Relaxed structures: Cd4ZnSe2Te3

In Cd4ZnSe2Te3, one Te atom in 9 (site 3 of 3) was replaced by As, Sb or I. All runs used one cell of 30 atoms, in which the atoms and the lattice relaxed.

Cd4ZnSe2Te3 (C2), relaxed in r2SCAN:
{"group": "C2", "cell": {"a": 6.299, "b": 31.482, "c": 4.454, "beta": 134.98}, "sites": [["Cd", "2a", 0, 0.2015, 0], ["Cd", "2a", 0, 0.4045, 0], ["Cd", "2a", 0, 0.5924, 0], ["Cd", "2a", 0, 0.9984, 0], ["Se", "2b", 0, 0.5452, 0.5], ["Se", "2b", 0, 0.9516, 0.5], ["Te", "2b", 0, 0.1469, 0.5], ["Te", "2b", 0, 0.3497, 0.5], ["Te", "2b", 0, 0.7564, 0.5], ["Zn", "2a", 0, 0.8032, 0]]}

Cd4ZnSe2Te3 (C2), relaxed in PBEsol:
{"group": "C2", "cell": {"a": 6.242, "b": 31.19, "c": 4.413, "beta": 134.97}, "sites": [["Cd", "2a", 0, 0.2015, 0], ["Cd", "2a", 0, 0.4044, 0], ["Cd", "2a", 0, 0.5926, 0], ["Cd", "2a", 0, 0.9985, 0], ["Se", "2b", 0, 0.5454, 0.5], ["Se", "2b", 0, 0.9515, 0.5], ["Te", "2b", 0, 0.147, 0.5], ["Te", "2b", 0, 0.3497, 0.5], ["Te", "2b", 0, 0.7563, 0.5], ["Zn", "2a", 0, 0.8031, 0]]}

As substituting for Te (site 3 of 3) in Cd4ZnSe2Te3 (C2), 1 in 9, relaxed in r2SCAN:
30
Lattice="4.4115 4.3917 0 8.8236 -4.3924 0 -2.2057 -2.1959 -15.8567" pbc="T T T"
Cd 2.194 -2.209 -15.759
Cd 6.618 -2.196 -15.762
Cd 2.218 2.209 -15.759
Se 0 -2.196 -14.267
Se 4.407 -2.169 -14.287
Se 8.828 -2.224 -14.287
Cd 4.412 -4.392 -12.828
Cd 0.186 -0.012 -12.702
Cd 4.226 0.012 -12.702
Te 6.643 -4.423 -11.092
As 2.206 0 -11.056
Te 6.592 0.03 -11.092
Zn 2.193 -2.029 -9.74
Zn 2.219 2.028 -9.74
Zn 6.618 -2.196 -9.637
Te 4.391 -2.195 -8.182
Te 8.844 -2.198 -8.182
Te 4.412 2.196 -8.191
Cd 8.813 -4.398 -6.425
Cd 4.423 0.006 -6.425
Cd 8.823 0 -6.417
Te 2.206 0 -4.694
Te 6.619 -0.001 -4.683
Te 11.028 0 -4.683
Cd 6.618 -2.196 -2.916
Cd 2.213 2.191 -2.919
Cd 6.611 2.2 -2.919
Se 4.41 -2.2 -1.435
Se 8.825 -2.193 -1.435
Se 4.412 2.196 -1.423

As substituting for Te (site 3 of 3) in Cd4ZnSe2Te3 (C2), 1 in 9, relaxed in PBEsol:
30
Lattice="4.3848 4.3304 0 8.7727 -4.3335 0 -2.1924 -2.1652 -15.7271" pbc="T T T"
Cd 2.182 -2.176 -15.62
Cd 6.579 -2.167 -15.629
Cd 2.204 2.175 -15.62
Se 0.001 -2.166 -14.15
Se 8.774 -2.199 -14.172
Se 4.384 -2.135 -14.172
Cd 4.387 -4.332 -12.718
Cd 0.171 -0.013 -12.585
Cd 4.215 0.012 -12.585
Te 6.598 -4.365 -11.007
As 2.193 -0.001 -10.988
Te 6.56 0.03 -11.007
Zn 2.184 -2.004 -9.654
Zn 2.202 2.003 -9.654
Zn 6.579 -2.167 -9.552
Te 4.364 -2.164 -8.118
Te 8.794 -2.171 -8.118
Te 4.385 2.165 -8.134
Cd -0.01 -0.009 -6.365
Cd 4.396 0.008 -6.365
Cd 8.772 -0.002 -6.358
Te 2.193 -0.001 -4.664
Te 6.58 -0.001 -4.654
Te 10.963 -0.003 -4.654
Cd 6.579 -2.167 -2.889
Cd 2.199 2.16 -2.891
Cd 6.572 2.169 -2.891
Se 4.385 -2.168 -1.431
Se 8.773 -2.167 -1.431
Se 4.385 2.165 -1.42

Sb substituting for Te (site 3 of 3) in Cd4ZnSe2Te3 (C2), 1 in 9, spin-polarized, relaxed in r2SCAN:
30
Lattice="4.3915 4.4678 0 8.7745 -4.4594 0 -2.1957 -2.2339 -15.9172" pbc="T T T"
Cd 6.567 -6.676 -15.89
Cd 2.204 -2.248 -15.89
Cd 6.582 -2.228 -15.878
Se 4.389 -2.253 -14.365
Se -0.001 -2.232 -14.398
Se 8.774 -2.204 -14.365
Cd 0.106 -0.003 -12.924
Cd 4.283 0.006 -12.924
Cd 4.386 -4.462 -12.845
Te 6.642 -4.454 -11.117
Te 6.522 -0.003 -11.117
Sb 2.194 0.001 -11.048
Zn 2.172 -2.201 -9.672
Zn 2.217 2.204 -9.672
Zn 6.582 -2.228 -9.65
Te 4.383 -2.261 -8.152
Te 8.78 -2.196 -8.152
Te 4.39 2.235 -8.118
Cd 8.78 -4.438 -6.438
Cd 4.383 -0.019 -6.438
Cd 8.777 0.006 -6.394
Te 2.194 0.001 -4.672
Te 6.568 0.003 -4.665
Te 10.986 0.009 -4.665
Cd 6.582 -2.228 -2.954
Cd 2.209 2.23 -2.958
Cd 6.571 2.24 -2.958
Se 4.381 -2.24 -1.445
Se 8.782 -2.217 -1.445
Se 4.39 2.235 -1.424

Sb substituting for Te (site 3 of 3) in Cd4ZnSe2Te3 (C2), 1 in 9, spin-polarized, relaxed in PBEsol:
30
Lattice="4.3579 4.4077 0 8.7163 -4.4082 0 -2.179 -2.2038 -15.7896" pbc="T T T"
Cd 6.528 -6.599 -15.75
Cd 2.188 -2.217 -15.75
Cd 6.537 -2.204 -15.755
Se 0 -2.204 -14.276
Se 4.365 -2.219 -14.253
Se 8.709 -2.189 -14.253
Cd 4.358 -4.408 -12.753
Cd 0.103 -0.003 -12.793
Cd 4.255 0.003 -12.793
Te 6.581 -4.404 -11.033
Sb 2.179 0 -10.972
Te 6.494 -0.004 -11.033
Zn 2.165 -2.178 -9.591
Zn 6.537 -2.204 -9.573
Zn 2.193 2.178 -9.591
Te 4.355 -2.235 -8.087
Te 8.72 -2.173 -8.087
Te 4.358 2.204 -8.064
Cd 8.721 -4.387 -6.384
Cd 4.353 -0.021 -6.384
Cd 8.716 0 -6.332
Te 2.179 0 -4.647
Te 6.52 0 -4.636
Te 10.912 -0.001 -4.636
Cd 6.537 -2.204 -2.93
Cd 2.191 2.198 -2.932
Cd 6.525 2.21 -2.932
Se 4.353 -2.208 -1.443
Se 8.722 -2.2 -1.443
Se 4.358 2.204 -1.422

I substituting for Te (site 3 of 3) in Cd4ZnSe2Te3 (C2), 1 in 9, relaxed in r2SCAN:
30
Lattice="4.4655 4.5013 0 8.9191 -4.4895 0 -2.2328 -2.2506 -15.8948" pbc="T T T"
Cd 6.69 -2.243 -15.879
Se 4.448 -2.279 -14.368
Se -0.002 -2.249 -14.381
Se 8.933 -2.207 -14.368
Cd 8.779 -4.471 -13.033
Cd 4.601 -0.014 -13.033
Cd 4.458 -4.493 -12.869
Te 6.706 -4.469 -11.107
I 2.231 0.002 -11.075
Te 6.675 -0.016 -11.107
Zn 6.69 -2.243 -9.632
Zn 2.237 -2.441 -9.486
Zn 11.144 -2.044 -9.486
Te 4.477 -2.243 -8.121
Te 8.903 -2.243 -8.121
Te 4.464 2.253 -8.102
Cd 0.013 0.012 -6.359
Cd 4.449 -0.008 -6.359
Cd 8.923 0.008 -6.375
Te 2.231 0.002 -4.654
Te 6.692 0.002 -4.674
Te 11.154 0.013 -4.674
Cd 6.69 -2.243 -2.936
Cd 11.149 -2.228 -2.938
Cd 6.697 2.244 -2.938
Se 4.459 -2.251 -1.457
Se 8.922 -2.234 -1.457
Se 4.464 2.253 -1.464
Cd 4.465 0.006 -0.011
Cd 13.381 0.01 -0.011

I substituting for Te (site 3 of 3) in Cd4ZnSe2Te3 (C2), 1 in 9, relaxed in PBEsol:
30
Lattice="4.4139 4.4621 0 8.8205 -4.455 0 -2.2069 -2.231 -15.7338" pbc="T T T"
Cd 6.616 -2.226 -15.716
Se 4.397 -2.261 -14.22
Se -0.001 -2.23 -14.231
Se 8.835 -2.191 -14.22
Cd 8.691 -4.436 -12.887
Cd 4.541 -0.016 -12.887
Cd 4.409 -4.457 -12.735
Te 6.63 -4.435 -10.993
I 2.206 0.001 -10.956
Te 6.602 -0.018 -10.993
Zn 6.616 -2.226 -9.534
Zn 2.212 -2.395 -9.408
Zn 11.02 -2.058 -9.408
Te 4.43 -2.223 -8.033
Te 8.802 -2.229 -8.033
Te 4.413 2.232 -8.013
Cd 0.01 0.011 -6.3
Cd 4.401 -0.009 -6.3
Cd 8.823 0.005 -6.32
Te 2.206 0.001 -4.605
Te 6.619 0 -4.624
Te 11.027 0.01 -4.624
Cd 6.616 -2.226 -2.915
Cd 11.023 -2.214 -2.917
Cd 6.622 2.223 -2.917
Se 4.41 -2.235 -1.439
Se 8.822 -2.218 -1.439
Se 4.413 2.232 -1.448
Cd -0.002 -0.002 -0.012
Cd 4.413 0.004 -0.012
